Relaxed structures from a DFT study of P on O's site in SiO2 (P3221)

They can include metastable forms and reference structures, such as a clean host or a free molecule. Learned potentials proposed many of the starting structures, and made any amorphous part.

A periodic cell (O47PSi24, charge -1), relaxed in r2SCAN:
72
Lattice="-4.9196 -8.521 0 -9.8392 0 0 0 0 -10.8317" pbc="T T T"
Si -13.465 -6.305 -10.82
Si -10.939 -1.977 -10.825
Si -6.062 -2.01 -10.811
O -6.959 -6.318 -10.465
O -11.965 -6.091 -10.26
O -4.601 -1.77 -10.177
O -9.505 -1.684 -10.153
O -9.485 -6.754 -9.71
O -2.131 -2.542 -9.722
O -4.574 -6.818 -9.626
O -7.081 -2.469 -9.649
Si -6.116 -6.673 -9.087
Si -10.953 -6.527 -9.079
Si -3.581 -2.329 -9.041
Si -8.52 -2.199 -8.976
O -6.644 -8.148 -8.557
O -4.078 -3.736 -8.451
O -11.451 -7.897 -8.385
O -9.137 -3.54 -8.35
O -10.944 -5.372 -7.956
O -3.518 -1.274 -7.825
O -8.404 -1.089 -7.804
P -6.682 -5.338 -7.579
Si -2.605 -0.065 -7.268
Si -12.42 -8.417 -7.195
Si -10.055 -4.245 -7.229
Si -5.043 -4.135 -7.184
O -8.528 -7.502 -6.592
O -13.356 -7.23 -6.642
O -11.006 -3.113 -6.588
O -5.697 -2.747 -6.613
O -1.647 -0.597 -6.066
O -9.243 -4.925 -6.014
O -4.029 -4.692 -6.005
O -6.61 -0.419 -5.948
Si -8.579 -6.309 -5.483
Si -3.645 -6.148 -5.439
Si -1.175 -1.996 -5.425
Si -5.997 -1.8 -5.374
O -9.543 -1.794 -4.793
O -12.056 -5.986 -4.712
O -7.237 -6.027 -4.638
O -4.615 -1.558 -4.585
O -9.61 -6.853 -4.335
O -4.702 -6.715 -4.348
O -7.048 -2.461 -4.326
O -2.171 -2.495 -4.254
Si -8.5 -2.268 -3.655
Si -11 -6.524 -3.623
Si -6.124 -6.536 -3.612
Si -3.605 -2.273 -3.558
O -6.569 -7.95 -2.961
O -8.975 -3.657 -2.996
O -4.165 -3.674 -2.984
O -11.526 -7.887 -2.938
O -10.861 -5.391 -2.469
O -8.447 -1.16 -2.478
O -6.003 -5.439 -2.429
O -3.457 -1.273 -2.312
Si -9.908 -4.264 -1.825
Si -5.074 -4.293 -1.792
Si -7.538 -0.014 -1.801
Si -2.586 -0.033 -1.788
O -8.566 -7.454 -1.263
O -13.43 -7.419 -1.166
O -10.798 -3.089 -1.166
O -5.995 -3.139 -1.139
O -8.969 -4.91 -0.68
O -4.128 -4.912 -0.638
O -6.597 -0.638 -0.644
O -1.628 -0.589 -0.616
Si -8.491 -6.337 -0.089

A periodic cell (O47PSi24, charge +1), relaxed in r2SCAN:
72
Lattice="-4.9196 -8.521 0 -9.8392 0 0 0 0 -10.8317" pbc="T T T"
Si -3.713 -6.162 -10.762
Si -10.841 -2.153 -10.687
O -7.137 -6.169 -10.508
O -4.526 -1.665 -10.341
O -12.053 -6.004 -10.191
O -9.573 -6.856 -9.825
O -6.886 -2.595 -9.782
O -9.484 -2.103 -9.798
O -2.161 -2.637 -9.687
O -4.729 -6.389 -9.511
Si -6.301 -6.422 -9.168
Si -10.959 -6.465 -9.111
Si -3.604 -2.218 -9.136
Si -8.197 -2.357 -8.913
O -4.262 -3.538 -8.478
O -6.65 -7.787 -8.382
O -11.457 -7.734 -8.264
O -10.699 -5.192 -8.136
O -8.377 -3.871 -8.079
O -3.508 -1.108 -7.975
O -8.04 -1.283 -7.75
P -7.008 -4.999 -7.555
Si -7.58 -8.48 -7.249
Si -9.843 -4.282 -7.166
Si -5.128 -3.905 -7.178
Si -12.337 -8.443 -7.12
O -10.565 -2.907 -6.817
O -13.539 -7.49 -6.639
O -8.621 -7.473 -6.526
O -5.55 -2.604 -6.369
O -4.356 -5.001 -6.3
O -1.666 -0.555 -6.13
O -9.324 -5.011 -5.853
O -6.503 -0.281 -5.836
Si -3.79 -6.305 -5.54
Si -10.938 -1.939 -5.545
Si -8.734 -6.43 -5.289
Si -5.939 -1.628 -5.149
O -12.16 -6.014 -4.945
O -9.591 -1.65 -4.721
O -7.309 -6.224 -4.593
O -2.24 -2.652 -4.644
O -4.752 -6.743 -4.339
O -4.582 -1.391 -4.316
O -9.789 -6.904 -4.175
O -7.085 -2.3 -4.232
Si -11.256 -6.455 -3.675
Si -3.469 -2.355 -3.628
Si -8.565 -2.185 -3.589
Si -6.142 -6.593 -3.549
O -4.143 -3.756 -3.185
O -9.045 -3.635 -3.08
O -11.883 -7.712 -2.892
O -6.417 -8.001 -2.824
O -11.161 -5.181 -2.685
O -6.046 -5.405 -2.462
O -2.946 -1.607 -2.308
O -8.578 -1.166 -2.331
Si -10.003 -4.317 -1.976
Si -5.05 -4.256 -1.934
Si -12.645 -8.472 -1.698
Si -2.331 -0.259 -1.69
O -5.902 -3.003 -1.358
O -8.461 -7.842 -1.175
O -9.108 -5.274 -1.058
O -10.677 -3.199 -1.05
O -13.614 -7.455 -0.902
O -4.118 -4.829 -0.74
O -6.652 -0.567 -0.642
O -1.367 -0.695 -0.454
Si -8.605 -6.543 -0.246
Si -5.977 -1.943 -0.148

A periodic cell (O47PSi24, charge +3), relaxed in r2SCAN:
72
Lattice="-4.9196 -8.521 0 -9.8392 0 0 0 0 -10.8317" pbc="T T T"
Si -11.033 -2.093 -10.624
O -7.178 -6.448 -10.502
O -4.62 -1.681 -10.209
O -12.219 -5.934 -9.956
Si -6.245 -7.61 -9.912
O -4.736 -7.118 -9.945
O -7.106 -2.316 -9.856
O -9.696 -6.817 -9.834
O -2.317 -2.747 -9.699
O -9.727 -1.808 -9.725
Si -3.771 -2.411 -9.055
Si -11.054 -6.528 -9.027
Si -8.373 -2.117 -8.939
O -6.672 -8.169 -8.491
O -4.509 -3.743 -8.474
O -11.487 -7.874 -8.285
O -8.593 -3.719 -8.29
O -10.716 -5.377 -7.9
P -7.394 -5.01 -7.893
O -3.553 -1.428 -7.791
O -8.229 -1.223 -7.637
Si -9.805 -4.314 -7.202
Si -2.609 -0.252 -7.249
Si -5.381 -4.025 -7.141
Si -12.359 -8.44 -7.049
O -8.449 -7.618 -6.578
O -13.45 -7.366 -6.574
O -8.456 -5.053 -6.429
O -10.527 -3.193 -6.415
O -5.847 -2.693 -6.433
O -4.703 -5.07 -6.149
O -1.583 -0.751 -6.125
O -6.468 -0.302 -5.817
Si -8.469 -6.501 -5.439
Si -3.832 -6.246 -5.439
Si -10.838 -2.004 -5.319
Si -5.921 -1.678 -5.171
O -12.255 -5.719 -4.868
O -9.444 -1.593 -4.66
O -9.789 -6.351 -4.614
O -7.143 -6.367 -4.606
O -4.463 -1.538 -4.483
O -2.061 -2.602 -4.269
O -4.638 -6.84 -4.177
O -6.955 -2.302 -4.112
Si -11.175 -6.231 -3.776
Si -3.465 -2.37 -3.504
Si -8.431 -2.103 -3.504
Si -6.043 -6.625 -3.446
O -11.509 -7.683 -3.145
O -4.105 -3.754 -2.987
O -8.954 -3.523 -2.949
O -6.417 -7.995 -2.663
O -10.996 -5.148 -2.586
O -6.066 -5.388 -2.42
O -8.399 -0.993 -2.338
O -3.18 -1.483 -2.163
Si -12.34 -8.308 -1.904
Si -9.959 -4.149 -1.868
Si -5.118 -4.228 -1.805
Si -2.591 -0.095 -1.686
O -8.689 -7.585 -1.335
O -13.23 -7.115 -1.301
O -5.981 -2.957 -1.294
O -10.739 -2.932 -1.105
O -9.103 -4.959 -0.751
O -6.441 -0.385 -0.752
O -4.327 -4.819 -0.509
Si -8.723 -6.414 -0.21
Si -6.029 -1.821 -0.154
O -1.68 -0.454 -0.203
Si -3.693 -6.214 -0.012

A periodic cell (O47PSi24, atomic moments summing to 0.5 μB), relaxed in r2SCAN:
72
Lattice="-4.9196 -8.521 0 -9.8392 0 0 0 0 -10.8317" pbc="T T T"
Si -6.087 -2.046 -10.798
O -6.996 -6.282 -10.433
O -11.959 -6.083 -10.282
O -4.613 -1.805 -10.193
O -9.479 -1.688 -10.158
O -9.493 -6.742 -9.665
O -2.107 -2.49 -9.73
O -4.559 -6.796 -9.639
O -7.068 -2.53 -9.6
Si -6.09 -6.676 -9.139
Si -10.98 -6.518 -9.071
Si -3.558 -2.285 -9.067
Si -8.524 -2.217 -8.968
O -6.557 -8.064 -8.432
O -11.496 -7.883 -8.384
O -4.007 -3.692 -8.412
O -9.133 -3.567 -8.334
O -10.989 -5.364 -7.942
O -3.527 -1.19 -7.883
O -8.41 -1.115 -7.791
P -6.683 -5.191 -7.682
Si -12.444 -8.427 -7.192
Si -10.089 -4.246 -7.219
Si -2.614 -0.04 -7.233
Si -4.946 -4.056 -7.141
O -8.498 -7.418 -6.609
O -13.412 -7.263 -6.628
O -11.032 -3.106 -6.586
O -5.627 -2.704 -6.577
O -9.251 -4.928 -6.015
O -4.08 -4.769 -5.975
O -1.711 -0.61 -6.02
O -6.617 -0.401 -5.945
Si -8.62 -6.3 -5.435
Si -3.643 -6.212 -5.396
Si -1.216 -2.012 -5.397
Si -6.007 -1.765 -5.338
O -7.176 -6.027 -4.764
O -9.589 -1.804 -4.765
O -12.042 -6.042 -4.708
O -4.65 -1.504 -4.518
O -7.085 -2.479 -4.362
O -9.584 -6.84 -4.258
O -4.698 -6.754 -4.299
O -2.229 -2.533 -4.255
Si -8.524 -2.294 -3.655
Si -11.01 -6.546 -3.576
Si -6.15 -6.547 -3.629
Si -3.64 -2.276 -3.524
O -6.666 -7.945 -3.002
O -8.987 -3.698 -3.013
O -4.239 -3.68 -3.003
O -11.514 -7.92 -2.908
O -8.447 -1.197 -2.471
O -6.07 -5.452 -2.442
O -10.903 -5.395 -2.442
O -3.448 -1.318 -2.251
Si -9.93 -4.264 -1.827
Si -5.127 -4.311 -1.806
Si -7.55 -0.05 -1.785
Si -2.603 -0.04 -1.777
O -8.584 -7.474 -1.223
O -13.442 -7.442 -1.171
O -10.795 -3.062 -1.187
O -6.048 -3.174 -1.125
O -9.003 -4.914 -0.67
O -4.154 -4.929 -0.67
O -6.638 -0.67 -0.603
O -1.589 -0.544 -0.621
Si -8.536 -6.338 -0.076
Si -13.451 -6.303 -0.024
Si -10.914 -1.95 -0.016

A periodic cell (O47PSi24, charge +2, atomic moments summing to 0.5 μB), relaxed in r2SCAN:
72
Lattice="-4.9196 -8.521 0 -9.8392 0 0 0 0 -10.8317" pbc="T T T"
Si -1.234 -1.991 -10.695
O -7.19 -6.424 -10.515
O -4.699 -1.792 -10.143
O -4.764 -7.104 -9.983
O -9.736 -1.508 -9.952
Si -6.271 -7.609 -9.948
O -12.232 -5.923 -9.902
O -9.711 -6.783 -9.806
O -7.242 -2.335 -9.815
O -2.299 -2.656 -9.704
Si -11.074 -6.553 -8.973
Si -3.766 -2.45 -9.017
Si -8.584 -2.111 -8.978
O -6.7 -8.243 -8.558
O -9.172 -3.547 -8.491
O -4.381 -3.824 -8.409
O -11.537 -7.954 -8.347
P -7.091 -5.238 -7.844
O -3.601 -1.431 -7.772
O -10.763 -5.524 -7.746
O -8.375 -1.203 -7.67
Si -9.831 -4.331 -7.263
Si -2.589 -0.296 -7.265
Si -12.424 -8.479 -7.099
Si -5.275 -4.133 -7.076
O -13.42 -7.326 -6.574
O -8.403 -5.041 -6.551
O -8.366 -7.652 -6.532
O -5.876 -2.784 -6.47
O -10.538 -3.427 -6.185
O -1.53 -0.892 -6.224
O -4.424 -4.929 -5.976
O -6.525 -0.375 -5.878
Si -8.37 -6.426 -5.503
Si -3.706 -6.246 -5.38
Si -10.827 -2.094 -5.304
Si -5.947 -1.741 -5.242
O -12.109 -5.828 -4.8
O -7 -6.236 -4.731
O -9.446 -1.598 -4.658
O -4.484 -1.571 -4.572
O -9.616 -6.361 -4.543
O -2.066 -2.531 -4.187
O -4.563 -6.855 -4.148
O -6.951 -2.334 -4.13
Si -11.015 -6.285 -3.722
Si -6.006 -6.591 -3.504
Si -3.511 -2.319 -3.511
Si -8.415 -2.087 -3.514
O -11.348 -7.729 -3.07
O -4.124 -3.696 -2.947
O -8.939 -3.484 -2.905
O -6.527 -7.944 -2.771
O -10.913 -5.177 -2.547
O -6.034 -5.394 -2.431
O -8.353 -0.948 -2.378
O -3.335 -1.362 -2.201
Si -12.266 -8.318 -1.869
Si -5.128 -4.22 -1.782
Si -9.956 -4.102 -1.833
Si -7.614 -8.51 -1.747
O -8.747 -7.44 -1.366
O -13.142 -7.102 -1.284
O -6.054 -3.016 -1.232
O -10.82 -2.892 -1.152
O -9.116 -4.855 -0.668
O -6.44 -0.441 -0.692
O -4.302 -4.822 -0.516
O -1.783 -0.379 -0.298
Si -8.745 -6.33 -0.17
Si -6.12 -1.894 -0.067
Si -3.673 -6.213 0

A periodic cell (O47PSi24, charge +4, atomic moments summing to 0.6 μB), relaxed in r2SCAN:
72
Lattice="-4.9196 -8.521 0 -9.8392 0 0 0 0 -10.8317" pbc="T T T"
Si -8.737 -6.098 -10.723
Si -10.909 -2.258 -10.737
O -10.129 -6.673 -10.273
O -4.71 -1.615 -10.156
Si -6.588 -7.837 -10.039
O -5.286 -6.964 -9.974
O -2.368 -2.775 -9.965
O -12.659 -6.04 -9.866
O -7.128 -2.449 -9.7
O -9.741 -2.061 -9.678
O -7.743 -5.881 -9.427
Si -3.776 -2.553 -9.276
Si -11.3 -6.475 -9.148
Si -8.415 -2.231 -8.797
O -2.269 -0.018 -8.757
O -4.44 -3.865 -8.594
O -11.435 -7.849 -8.33
O -10.82 -5.245 -8.192
P -7.202 -4.931 -8.216
O -8.587 -3.806 -8.072
O -8.338 -1.107 -7.679
O -3.536 -1.922 -7.634
Si -2.743 -0.44 -7.239
Si -12.37 -8.372 -7.107
Si -9.937 -4.465 -7.122
Si -4.407 -3.438 -7.019
O -8.588 -7.836 -6.592
O -13.306 -7.145 -6.625
O -10.682 -3.22 -6.49
O -5.77 -2.849 -6.44
O -1.525 -0.772 -6.282
O -9.136 -5.349 -6.092
O -3.709 -4.517 -6.101
O -6.503 -0.377 -5.908
Si -13.274 -6.014 -5.46
Si -8.566 -6.698 -5.408
Si -10.801 -2.008 -5.403
Si -5.942 -1.726 -5.236
O -7.069 -6.421 -4.895
O -11.801 -5.939 -4.814
O -9.374 -1.6 -4.805
O -4.442 -1.548 -4.638
O -4.519 -6.391 -4.334
O -2.001 -2.382 -4.215
O -9.498 -7.061 -4.148
O -6.926 -2.298 -4.117
Si -5.991 -6.348 -3.704
Si -10.949 -6.581 -3.6
Si -8.442 -2.15 -3.595
Si -3.435 -2.134 -3.511
O -8.988 -3.615 -3.185
O -11.664 -7.868 -2.958
O -4.003 -3.459 -2.809
O -6.269 -7.655 -2.723
O -6.132 -5.058 -2.744
O -10.755 -5.46 -2.44
O -8.549 -1.151 -2.323
O -3.25 -1.002 -2.305
Si -9.802 -4.264 -1.981
Si -5.192 -4.064 -1.883
Si -12.59 -8.428 -1.772
Si -7.161 -8.468 -1.729
O -6.073 -2.857 -1.261
O -13.581 -7.283 -1.215
O -10.647 -3.105 -1.206
O -8.737 -4.876 -0.879
O -4.558 -4.851 -0.606
O -7.742 -7.396 -0.455
O -6.759 -0.416 -0.522
O -1.389 -0.629 -0.386
Si -4.057 -6.26 -0.021
Si -6.175 -1.825 -0.035

A periodic cell (O47PSi24, charge +5), relaxed in r2SCAN:
72
Lattice="-4.9196 -8.521 0 -9.8392 0 0 0 0 -10.8317" pbc="T T T"
Si -5.974 -1.877 -10.804
O -7.156 -6.335 -10.385
O -9.46 -1.618 -10.176
O -4.478 -1.557 -10.208
O -12.118 -6.342 -10.088
Si -6.27 -7.586 -9.957
O -2.045 -2.579 -9.942
O -4.74 -7.218 -9.842
O -9.589 -6.997 -9.733
O -6.961 -2.206 -9.57
Si -3.495 -2.419 -9.325
Si -10.991 -6.701 -9.005
Si -8.443 -2.058 -8.987
O -6.872 -8.372 -8.693
O -4.161 -3.743 -8.653
O -8.908 -3.494 -8.347
O -11.362 -7.966 -8.077
O -10.755 -5.447 -7.965
O -8.553 -0.991 -7.776
O -3.327 -1.767 -7.67
Si -9.946 -4.225 -7.397
Si -2.522 -0.299 -7.272
Si -12.583 -8.355 -7.095
Si -4.263 -3.257 -7.116
O -13.431 -7.038 -6.708
O -8.385 -7.675 -6.558
O -5.555 -2.434 -6.628
O -10.851 -3.288 -6.488
O -8.779 -4.961 -6.207
O -1.413 -0.694 -6.198
O -3.998 -4.442 -6.103
P -7.175 -4.407 -5.853
O -7.032 -0.468 -5.696
Si -8.658 -6.542 -5.482
Si -3.601 -5.931 -5.539
Si -1.247 -2.097 -5.41
Si -6.144 -1.717 -5.318
O -7.364 -3.036 -4.862
O -12.012 -5.788 -4.831
O -7.24 -5.81 -4.808
O -2.631 -2.397 -4.645
O -4.727 -6.4 -4.465
O -9.802 -1.973 -4.468
O -9.675 -6.744 -4.339
O -5.1 -1.642 -4.137
Si -11.123 -6.39 -3.633
Si -6.035 -6.383 -3.584
Si -8.605 -2.523 -3.594
Si -3.733 -2.278 -3.469
O -11.597 -7.801 -3.093
O -6.63 -7.792 -3.091
O -8.848 -3.95 -2.947
O -4.074 -3.706 -2.837
O -7.991 -1.413 -2.676
O -11 -5.301 -2.455
O -6.091 -5.295 -2.436
O -3.212 -1.284 -2.31
Si -7.526 -8.406 -1.872
Si -7.418 -0.075 -1.926
Si -9.966 -4.273 -1.787
Si -5.036 -4.306 -1.666
O -8.619 -7.358 -1.371
O -10.64 -2.82 -1.421
O -13.455 -7.616 -1.288
O -5.882 -3.134 -0.975
O -6.427 -0.555 -0.758
O -4.165 -5.123 -0.596
O -9.249 -4.903 -0.492
O -1.586 -0.289 -0.477
Si -8.702 -6.362 -0.078
Si -10.817 -1.905 -0.117
Si -13.498 -6.553 -0.048

A periodic cell (O47PSi24, charge -1), relaxed in r2SCAN:
72
Lattice="-4.9196 -8.521 0 -9.8392 0 0 0 0 -10.8317" pbc="T T T"
Si -6.048 -2.054 -10.803
O -6.948 -6.422 -10.478
O -11.921 -6.111 -10.283
O -4.593 -1.857 -10.149
O -9.478 -1.595 -10.147
O -9.464 -6.77 -9.661
O -7.102 -2.459 -9.66
O -2.084 -2.512 -9.747
O -4.531 -6.8 -9.621
Si -6.072 -6.627 -9.087
Si -10.949 -6.543 -9.067
Si -3.518 -2.33 -9.03
Si -8.529 -2.187 -8.977
O -6.513 -8.088 -8.463
O -11.47 -7.91 -8.383
O -3.903 -3.738 -8.366
O -9.222 -3.519 -8.402
O -10.961 -5.396 -7.934
O -3.469 -1.203 -7.879
O -8.382 -1.137 -7.753
P -6.71 -5.149 -7.739
Si -2.558 -0.031 -7.254
Si -12.416 -8.437 -7.178
Si -10.077 -4.241 -7.244
Si -4.988 -4.135 -7.194
O -8.48 -7.454 -6.603
O -13.37 -7.266 -6.621
O -11.029 -3.125 -6.576
O -5.554 -2.706 -6.619
O -9.212 -4.898 -6.048
O -4.091 -4.759 -5.961
O -1.666 -0.611 -6.022
O -6.586 -0.417 -5.934
Si -8.554 -6.272 -5.491
Si -3.65 -6.197 -5.407
Si -1.197 -2.02 -5.402
Si -5.966 -1.803 -5.381
O -9.57 -1.839 -4.756
O -12.049 -6.015 -4.705
O -7.166 -6.007 -4.718
O -4.644 -1.526 -4.505
O -7.058 -2.525 -4.42
O -9.566 -6.791 -4.32
O -4.682 -6.787 -4.299
O -2.208 -2.53 -4.251
Si -8.469 -2.309 -3.675
Si -6.131 -6.561 -3.626
Si -10.973 -6.505 -3.613
Si -3.625 -2.296 -3.527
O -6.668 -7.955 -3.003
O -8.904 -3.695 -2.98
O -4.205 -3.705 -3.001
O -11.461 -7.873 -2.918
O -10.854 -5.355 -2.472
O -8.357 -1.186 -2.518
O -6.024 -5.481 -2.427
O -3.439 -1.344 -2.249
Si -9.863 -4.269 -1.811
Si -5.084 -4.339 -1.796
Si -7.474 -0.041 -1.806
Si -2.612 -0.05 -1.782
O -13.39 -7.476 -1.154
O -8.617 -7.503 -1.238
O -10.708 -3.057 -1.165
O -6.002 -3.199 -1.117
O -8.955 -4.954 -0.663
O -4.098 -4.958 -0.677
O -6.524 -0.673 -0.663
O -1.593 -0.559 -0.641
Si -8.49 -6.385 -0.068
Si -13.426 -6.334 -0.001
Si -10.891 -1.935 -0.007

A periodic cell (O47PSi24, charge -1), relaxed in r2SCAN:
72
Lattice="-4.9196 -8.521 0 -9.8392 0 0 0 0 -10.8317" pbc="T T T"
Si -13.489 -6.329 -10.806
Si -10.918 -2.006 -10.812
Si -6.028 -1.958 -10.796
O -6.939 -6.169 -10.37
O -11.978 -6.133 -10.272
O -4.553 -1.687 -10.198
O -9.489 -1.752 -10.117
O -9.477 -6.76 -9.763
O -2.127 -2.556 -9.716
O -4.589 -6.833 -9.604
O -7.017 -2.389 -9.599
Si -10.927 -6.504 -9.107
Si -3.578 -2.308 -9.054
Si -6.107 -6.633 -9.016
Si -8.465 -2.158 -8.931
O -6.723 -8.119 -8.603
O -4.163 -3.708 -8.524
O -11.378 -7.844 -8.33
O -8.965 -3.509 -8.228
O -10.887 -5.274 -8.068
O -3.498 -1.31 -7.79
O -8.41 -0.979 -7.821
P -6.57 -5.505 -7.341
Si -2.608 -0.064 -7.27
Si -12.396 -8.349 -7.174
Si -9.995 -4.234 -7.226
Si -5.048 -4.106 -7.2
O -8.551 -7.537 -6.576
O -13.286 -7.119 -6.643
O -10.952 -3.1 -6.595
O -5.752 -2.729 -6.646
O -1.619 -0.583 -6.09
O -9.286 -4.995 -6.001
O -3.948 -4.545 -6.04
O -6.646 -0.411 -5.912
Si -3.644 -6.025 -5.463
Si -8.648 -6.375 -5.444
Si -1.155 -1.981 -5.438
Si -6.017 -1.801 -5.377
O -9.533 -1.764 -4.785
O -12.101 -5.891 -4.646
O -4.622 -1.583 -4.607
O -7.366 -6.088 -4.521
O -9.72 -6.938 -4.36
O -4.758 -6.574 -4.429
O -7.052 -2.466 -4.31
O -2.163 -2.482 -4.279
Si -11.065 -6.534 -3.603
Si -6.129 -6.493 -3.603
Si -8.511 -2.285 -3.648
Si -3.587 -2.243 -3.568
O -11.646 -7.894 -2.966
O -9.019 -3.688 -3.042
O -6.423 -7.937 -2.924
O -4.133 -3.625 -2.936
O -10.831 -5.458 -2.412
O -6.01 -5.378 -2.435
O -8.47 -1.226 -2.424
O -3.413 -1.188 -2.369
Si -9.905 -4.28 -1.825
Si -5.059 -4.266 -1.769
Si -7.588 -0.036 -1.786
Si -2.493 -0.009 -1.789
O -8.427 -7.391 -1.265
O -10.798 -3.103 -1.17
O -13.488 -7.457 -1.141
O -5.972 -3.119 -1.091
O -8.938 -4.871 -0.676
O -6.585 -0.609 -0.655
O -4.123 -4.933 -0.635
O -1.583 -0.61 -0.602
Si -8.438 -6.288 -0.081

A periodic cell (O107PSi54, charge -1), relaxed in r2SCAN:
162
Lattice="7.3794 -4.2605 -10.8317 0 8.521 -10.8317 7.3794 4.2605 10.8317" pbc="T T T"
O 8.742 5.486 -17.461
O 5.715 3.654 -16.898
Si 6.223 2.278 -16.242
O 7.677 2.498 -15.578
O 7.623 6.082 -15.161
Si 11.129 6.193 -14.477
Si 8.665 1.975 -14.412
Si 6.195 6.261 -14.44
O 8.137 0.594 -13.768
O 10.6 4.807 -13.844
O 5.76 4.852 -13.775
O 11.21 7.287 -13.297
O 6.316 7.355 -13.252
O 8.735 3.083 -13.234
Si 7.199 -0.029 -12.598
Si 9.684 4.244 -12.64
Si 4.795 4.253 -12.626
O 3.85 5.397 -11.993
O 8.771 5.414 -12.01
O 6.282 1.126 -11.948
O 5.717 3.635 -11.454
O 10.649 3.661 -11.484
O 3.266 7.904 -11.491
O 8.18 7.918 -11.471
O 13.015 7.878 -11.485
O 8.128 -0.677 -11.449
Si 6.219 2.252 -10.789
Si 3.769 6.523 -10.836
Si 8.7 6.529 -10.839
Si 13.576 6.525 -10.819
O 7.687 2.484 -10.164
O 5.227 6.752 -10.188
O 10.154 6.756 -10.183
O 10.175 1.792 -9.68
O 2.75 6.047 -9.676
O 7.69 6.016 -9.683
O 7.723 -2.628 -9.639
O 5.192 1.803 -9.633
O 12.599 5.992 -9.648
Si 6.189 -2.44 -9.085
Si 8.714 1.979 -9.018
Si 3.755 2.052 -8.956
Si 11.138 6.224 -9.011
Si 1.295 6.289 -9.022
Si 6.238 6.261 -9.028
O 13.014 8.873 -8.549
O 8.275 0.574 -8.398
O 10.606 4.819 -8.428
O 5.714 4.893 -8.357
O 3.273 9.137 -8.369
O 8.193 9.133 -8.421
O 8.76 3.101 -7.852
O 1.366 7.411 -7.862
O 6.312 7.393 -7.879
O 3.875 3.137 -7.762
O 11.164 7.262 -7.777
P 5.617 -1.05 -7.627
Si 12.131 8.459 -7.257
Si 7.28 0.116 -7.177
Si 4.775 4.33 -7.165
Si 9.685 4.253 -7.227
Si 7.257 8.536 -7.249
Si 2.285 8.571 -7.218
O 11.195 1.158 -6.575
O 6.639 1.496 -6.565
O 8.757 5.412 -6.593
O 13.669 5.415 -6.57
O 3.804 5.496 -6.611
O 11.157 9.565 -6.589
O 6.319 9.685 -6.621
O 10.628 3.668 -6.052
O 8.18 7.917 -6.078
O 8.303 -0.462 -6.017
O 0.761 3.644 -6.034
O 3.177 7.958 -6.009
O 5.688 3.831 -5.928
Si 3.727 -2.045 -5.466
Si 8.666 -1.919 -5.456
Si 1.264 2.249 -5.394
Si 11.125 2.276 -5.41
Si 8.687 6.532 -5.428
Si 3.724 6.569 -5.402
Si 6.303 2.452 -5.342
O 10.129 -1.796 -4.78
O 2.741 2.472 -4.79
O 12.59 2.495 -4.772
O 10.133 6.744 -4.754
O 5.185 6.798 -4.758
O 5.078 -1.763 -4.638
O 7.668 2.762 -4.542
O 5.232 1.79 -4.313
O 7.66 6.056 -4.274
O 5.204 10.213 -4.298
O 10.085 10.164 -4.324
O 10.113 1.801 -4.247
O 2.743 6.013 -4.24
O 12.601 6.031 -4.248
Si 3.78 1.998 -3.645
Si 13.569 1.994 -3.587
Si 6.207 6.275 -3.62
Si 11.146 6.259 -3.597
Si 8.679 10.487 -3.637
Si 8.698 2.062 -3.519
O 3.282 0.618 -2.98
O 8.14 0.65 -2.973
O 13.029 0.61 -2.964
O 5.708 4.881 -2.984
O 8.125 9.128 -2.965
O 10.646 4.871 -2.945
O 3.84 3.125 -2.481
O 8.803 11.612 -2.48
O 13.62 3.122 -2.435
O 6.272 7.365 -2.426
O 11.224 7.377 -2.434
O 8.846 3.081 -2.277
Si 2.333 -0.009 -1.833
Si 7.232 0.001 -1.805
Si 12.079 -0.04 -1.825
Si 4.77 4.262 -1.823
Si 7.206 8.516 -1.791
Si 9.787 4.259 -1.72
O 11.039 1.061 -1.256
O 1.38 1.12 -1.19
O 6.271 1.13 -1.166
O 3.847 5.416 -1.179
O 8.866 5.411 -1.073
O 6.274 9.659 -1.146
O 5.703 3.641 -0.658
O 10.775 3.636 -0.607
O 8.149 7.901 -0.632
Si 11.185 2.163 -0.066
Si 1.288 2.199 0.018
Si 6.23 2.259 -0.012
Si 3.792 6.538 -0.013
Si 8.719 6.559 0.053
O 12.724 2.123 0.359
O 2.768 2.463 0.618
O 7.705 2.478 0.594
O 5.257 6.765 0.623
O 7.663 11.028 0.642
O 10.147 6.887 0.722
O 10.183 1.768 1.148
O 5.238 1.778 1.17
O 7.703 6.032 1.196
Si 3.767 2 1.798
Si 8.713 1.997 1.765
Si 6.234 6.271 1.813
O 5.696 4.897 2.46
O 10.493 4.976 2.491
O 8.172 9.163 2.47
O 3.821 3.135 2.946
O 8.711 3.127 2.916
O 6.288 7.401 2.966
Si 4.745 4.273 3.611
Si 9.603 4.264 3.63
Si 7.227 8.535 3.623
O 8.636 5.385 4.28
O 5.664 3.638 4.781
O 10.44 3.597 4.836
Si 6.209 2.253 5.4
O 7.644 2.508 6.074
O 7.663 6.031 6.63
